NaAgLi2F2Cl2 (P3m1)

NaAgLi2F2Cl2 was derived from NaLiFCl (P3m1; itself made from LiF by substitution) by making a 1 + 1 superlattice of Na and Ag (0001) planes (on the ordered crystal's own axes).

PBEsol: plane-wave DFT (VASP), gave the structure
HSE06@PBE: hybrid DFT (GPAW), at the PBEsol geometry
SevenNet-l3i5+D3(BJ): machine-learned potential, relaxed for itself

Computing times, on virtual CPUs of a shared server
Method | k-points | One run
PBEsol (VASP) | 8×8×2 | not given
r2SCAN (GPAW) | 8×8×2 | 2.8 min on 2 CPUs
HSE06@PBE (GPAW) | 4×4×1 | 28 s on 2 CPUs
SevenNet-l3i5+D3(BJ) | n/a | under 1 s on 1 CPU
One run is the wall time to compute the 8-atom cell from scratch, at fixed geometry with those k-points, plus any analysis of its bands, orbitals and charges, which differs between methods.

The crystal is trigonal (P3m1). Its primitive cell in JSON:
{"lattice_angstrom": [[3.8417, 0.0, 0.0], [-1.9208, 3.327, 0.0], [0.0, 0.0, 11.561]], "species": ["Li", "Li", "F", "F", "Ag", "Na", "Cl", "Cl"], "fractional": [[0.3333, 0.6667, 0.4184], [0.3333, 0.6667, 0.9196], [0.3333, 0.6667, 0.2633], [0.3333, 0.6667, 0.7642], [0.6667, 0.3333, 0.1996], [0.6667, 0.3333, 0.7167], [0.6667, 0.3333, 0.4839], [0.6667, 0.3333, 0.9843]]}

Method | Band gap (eV) | Formation energy (eV/atom) | Volume per atom (Å³) | Harmonic-mean electron mass (m_e)
PBEsol | 2.23 | −1.851 | 18.47 | 0.672
HSE06@PBE | 4.21 | n/a | n/a | n/a
SevenNet-l3i5+D3(BJ) | n/a | −1.928 | 18.38 | n/a

In PBEsol the gap is direct in this ordered cell; the valence edge is mainly Ag d and F p. Local-orbital RPBE in the program SIESTA disagrees on the volume per atom, giving 20.75 Å³.

At 0 K, SevenNet-l3i5+D3(BJ) finds a vibration that is very soft or unstable.